Relaxed structures: GaB5N3P3

In GaB5N3P3, every P atom was replaced by As or Sb. Each began in the structure of GaB5N3P3, and the atoms and the lattice relaxed within its symmetry.

GaB5N3P3 (P-6m2), unstable to distortion according to a learned potential, relaxed in rev-vdW-DF2 (Quantum ESPRESSO):
{"group": "P-6m2", "cell": {"a": 3.036, "c": 19.968}, "sites": [["B", "1e", "2/3", "1/3", 0], ["B", "2g", 0, 0, 0.1642], ["B", "2i", "2/3", "1/3", 0.3287], ["Ga", "1b", 0, 0, 0.5], ["N", "1d", "1/3", "2/3", 0.5], ["N", "2h", "1/3", "2/3", 0.164], ["P", "1a", 0, 0, 0], ["P", "2g", 0, 0, 0.3232]]}
